Relaxed structures: LaAlO3

One point defect at a time was put into LaAlO3: O vacancy (site 2 of 2); Al vacancy; La vacancy. The perfect cell has 40 atoms. Its lattice was held, and the atoms relaxed.

A neutral Al vacancy in LaAlO3 (Imma), 40-atom cell, spin-polarized, relaxed in PBEsol (VASP):
{"group": "C2/m", "cell": {"a": 10.725, "b": 10.677, "c": 9.251, "beta": 125.42}, "sites": [["Al", "2b", 0, 0.5, 0], ["Al", "4e", 0.25, 0.25, 0], ["Al", "4h", 0, 0.25, 0.5], ["Al", "4i", 0.2416, 0.5, 0.4854], ["La", "4i", 0.1209, 0, 0.7569], ["La", "4i", 0.1375, 0.5, 0.7574], ["La", "8j", 0.1225, 0.2386, 0.2421], ["O", "4i", 0.0942, 0.5, 0.2451], ["O", "4i", 0.1108, 0, 0.2702], ["O", "8j", 0.0996, 0.2482, 0.7482], ["O", "8j", 0.136, 0.3746, 0.5235], ["O", "8j", 0.1372, 0.3749, 0.0255], ["O", "8j", 0.1405, 0.1256, 0.5317], ["O", "8j", 0.143, 0.1297, 0.0246]]}
